Relaxed structures: Ga2SeS

In a sheet of Ga2SeS, every Ga atom was replaced by Al or In. Each began in the structure of Ga2SeS, and the atoms and the in-plane lattice relaxed within its symmetry.

A sheet of Ga2SeS, relaxed in PBE (Quantum ESPRESSO):
4
Lattice="3.7269 0 0 -1.8635 3.2276 0 0 0 17.7088" pbc="T T F"
Se 0 0 6.491
Ga 1.863 1.076 7.702
Ga 1.863 1.076 10.176
S 0 0 11.215

A sheet of Ga2SeS, relaxed in PBE+D3 (VASP):
4
Lattice="3.7044 0 0 -1.8522 3.2081 0 0 0 17.7088" pbc="T T F"
Se 0 0 6.5
Ga 1.852 1.069 7.714
Ga 1.852 1.069 10.164
S 0 0 11.206

A sheet of Ga2SeS, relaxed in LDA (SIESTA):
4
Lattice="3.6394 0 0 -1.8197 3.1518 0 0 0 17.7088" pbc="T T F"
Se 0 0 6.504
Ga 1.82 1.051 7.731
Ga 1.82 1.051 10.143
S 0 0 11.205

A sheet of Al2SeS, relaxed in PBE (Quantum ESPRESSO):
4
Lattice="3.6772 0 0 -1.8386 3.1845 0 0 0 17.8921" pbc="T T F"
Se 0 0 6.531
Al 1.839 1.062 7.739
Al 1.839 1.062 10.332
S 0 0 11.353

A sheet of Al2SeS, relaxed in LDA (SIESTA):
4
Lattice="3.6117 0 0 -1.8058 3.1278 0 0 0 17.8921" pbc="T T F"
Se 0 0 6.528
Al 1.806 1.043 7.751
Al 1.806 1.043 10.316
S 0 0 11.361

A sheet of In2SeS, relaxed in PBE (Quantum ESPRESSO):
4
Lattice="4.0076 0 0 -2.0038 3.4706 0 0 0 18.3216" pbc="T T F"
Se 0 0 6.521
In 2.004 1.157 7.84
In 2.004 1.157 10.67
S 0 0 11.8

A sheet of In2SeS, relaxed in PBE+D3 (VASP):
4
Lattice="3.9716 0 0 -1.9858 3.4395 0 0 0 18.3216" pbc="T T F"
Se 0 0 6.527
In 1.986 1.147 7.854
In 1.986 1.147 10.655
S 0 0 11.794

A sheet of In2SeS, relaxed in LDA (SIESTA):
4
Lattice="3.8971 0 0 -1.9485 3.375 0 0 0 18.3216" pbc="T T F"
Se 0 0 6.54
In 1.949 1.125 7.88
In 1.949 1.125 10.624
S 0 0 11.786

A sheet of Al2SeS, held on the lattice of Ga2SeS, relaxed in PBE (Quantum ESPRESSO):
4
Lattice="3.7269 0 0 -1.8635 3.2276 0 0 0 17.7088" pbc="T T F"
Se 0 0 6.463
Al 1.863 1.076 7.648
Al 1.863 1.076 10.239
S 0 0 11.235

A sheet of Al2SeS, held on the lattice of Ga2SeS, relaxed in LDA (SIESTA):
4
Lattice="3.6391 0 0 -1.8195 3.1515 0 0 0 17.7088" pbc="T T F"
Se 0 0 6.448
Al 1.82 1.051 7.658
Al 1.82 1.051 10.222
S 0 0 11.255
